Orthorhombic LaAlRu from first principles

This crystal was built from LaRu2 (Fd-3m) by replacing 50% of the Ru by Al in an ordered pattern.

How was it computed?
Structure relaxed by PBE in the program VASP. Also run on that structure: r2SCAN (VASP). Relaxed separately: the machine-learned potential PET-OMat-S.

Computing times, on virtual CPUs of a shared server
Method | k-points | One run
PBE (VASP) | 8×8×8 | 2.8 min on 1 CPU
r2SCAN (VASP) | 8×8×8 | 7.1 min on 2 CPUs
PET-OMat-S | n/a | under 1 s on 1 CPU
One run is the wall time to compute the 6-atom cell from scratch, at fixed geometry with those k-points, plus any analysis of its bands, orbitals and charges, which differs between methods.

The density of states is a broadened average over interpolated bands, and can be 20% or more from the value at the Fermi level itself.

Where are the atoms?
The crystal is orthorhombic (Imma). Its primitive cell in POSCAR format:
LaAlRu
1.0
0 4.1557 4.1557
3.4885 -0.0115 4.1672
3.4885 4.1672 -0.0115
Ru Al La
2 2 2
Direct
0.125 0.125 0.625
0.125 0.625 0.125
0.125 0.125 0.125
0.625 0.125 0.125
0.7826 0.7174 0.7174
0.4674 0.5326 0.5326

What does the calculation predict?
Property | PBE | PET-OMat-S | r2SCAN
Formation energy (eV/atom) | −0.441 | −0.430 | n/a
Volume per atom (Å³) | 20.19 | 20.19 | n/a
Bulk modulus (GPa) | n/a | 92 | n/a
Density of states within 0.4 eV of E_F (states/eV per atom) | 0.74 | n/a | 0.68

It has no band gap in PBE, and the states at the Fermi level are mainly Ru d.

What is known of its stability?
At 0 K, PET-OMat-S finds no imaginary vibration in a supercell of 48 atoms.